Monoclinic Mn6SSe2Te3 from first principles

This crystal was built from Zn6SSe2Te3 (Pm; itself made from ZnSe by substitution) by replacing Zn by Mg, then replacing Mg by Mn.

r2SCAN: meta-GGA DFT (our DFT code), gave the structure
HSE06: hybrid DFT (VASP), at the r2SCAN geometry
PBEsol: plane-wave DFT (our DFT code), relaxed for itself

Computing times, on virtual CPUs of a shared AMD EPYC server
Method | k-points | One run
r2SCAN (our DFT code) | 4×7×3 | 90 s on 4 CPUs
PBEsol (our DFT code) | 4×7×3 | 3.3 min on 1 CPU
r2SCAN+rVV10 (our DFT code) | 4×7×3 | 1.7 min on 2 CPUs
HSE06 (VASP) | 2×4×2 | not given
HISS (our DFT code) | 4×7×3 | 2.1 min on 12 CPUs
PBEsol+DMFT (w2dynamics) | 8×6×4 | not given
One run is the wall time to compute the 12-atom cell from scratch, at fixed geometry with those k-points, plus any analysis of its bands, orbitals and charges, which differs between methods. DMFT's k-points and times are for primitive cells, which can have fewer atoms, and one run covers its bands and all the iterations of its loop.

Spin-orbit coupling is left out of the properties listed below, though the crystal holds Te. The formation energy's elemental references include antiferromagnetic fcc Mn and the S8 molecule. Bulk Mn6SSe2Te3 was computed with parallel spins. At its relaxed geometry under PBEsol, the lower of two antiparallel starts ends about 255 meV per magnetic atom lower, so the moment, gap and stability given are not the ground state's.

The crystal is monoclinic (Pm). Its primitive cell in extended XYZ format, in Å:
12
Lattice="0 0.0729 7.4634 4.3157 0 0 0 10.5446 -0.0118" pbc="T T T"
S 2.158 9.618 1.25
Mn 0 10.289 0.176
Mn 2.158 0.17 3.478
Mn 0 7.079 4.848
Mn 2.158 3.437 6.133
Mn 2.158 7.159 1.364
Mn 0 3.67 2.59
Se 0 6.24 2.447
Se 2.158 2.752 3.672
Te 0 9.812 4.914
Te 2.158 6.186 6.263
Te 0 2.493 0.104

Band gap (eV): r2SCAN gives 0.55, HSE06 gives 1.48, PBEsol gives 0.00
Formation energy (eV/atom): r2SCAN gives −0.728, PBEsol gives −0.019
Spin moment per atom (μB): r2SCAN gives 2.50, HSE06 gives 2.50, PBEsol gives 2.41
Volume per atom (Å³): r2SCAN gives 28.30, PBEsol gives 26.37
Bulk modulus (GPa): PBEsol gives 33

In r2SCAN the valence edge is mainly Te p and Mn d; the conduction edge is mainly Mn d and Mn p. Dynamical mean-field theory (PBEsol+DMFT in w2dynamics; U = 6 eV and J = 0.76 eV on Mn d; a static U of 3 eV on S p and 3 eV on Se p and 2 eV on Te p) describes the paramagnet at 600 K. Such results depend on U and J, and a gap is typically 0.6 eV off. The paramagnet is an insulator, whose gap is set by a wide band with few states. It has a gap of about 2.2 eV and unscreened d moments of up to 4.8 μB.

At 0 K, r2SCAN finds no imaginary vibration at the zone centre.